Trigonal ZrMo3N4 from first principles

ZrMo3N4 was modelled from HfMo3N4 (P-3m1; itself made from MoN by substitution) by replacing Hf by Zr.

We optimised the atoms and lattice with plane-wave PBEsol in Quantum ESPRESSO, keeping the symmetry. For comparison we relaxed it with the machine-learned potential PET-OMAD-S.

Computing times, on virtual CPUs of a shared server
Method | k-points | One run
PBEsol (Quantum ESPRESSO) | 14×14×3 | 84 s on 4 CPUs
PET-OMAD-S | n/a | under 1 s on 1 CPU
One run is the wall time to compute the 8-atom cell from scratch, at fixed geometry with those k-points, plus any analysis of its bands, orbitals and charges, which differs between methods.

A machine-learned potential finds that this structure, once disturbed, distorts and gains at least 15 meV per atom. The density of states is a broadened average over interpolated bands, and can be 20% or more from the value at the Fermi level itself.

data_ZrMo3N4
_symmetry_space_group_name_H-M 'P-3m1'
_symmetry_Int_Tables_number 164
_cell_length_a 2.877
_cell_length_b 2.877
_cell_length_c 11.456
_cell_angle_alpha 90
_cell_angle_beta 90
_cell_angle_gamma 120
loop_
_atom_site_label
_atom_site_fract_x
_atom_site_fract_y
_atom_site_fract_z
N1 0.6667 0.3333 0.1372
N2 0.3333 0.6667 0.3792
Mo1 0 0 0.2556
Mo2 0 0 0.5
Zr1 0 0 0

At 0 K, PET-OMAD-S finds it unstable, with imaginary vibration in a supercell of 32 atoms (down to 184i cm⁻¹).

Formation energy (eV/atom): PBEsol gives −0.836, PET-OMAD-S gives −0.816
Volume per atom (Å³): PBEsol gives 10.26, PET-OMAD-S gives 10.28
Bulk modulus (GPa): PET-OMAD-S gives 315
Density of states at E_F (states/eV per atom): PBEsol gives 0.38

It has no band gap in PBEsol, and the states at the Fermi level are mainly Mo d.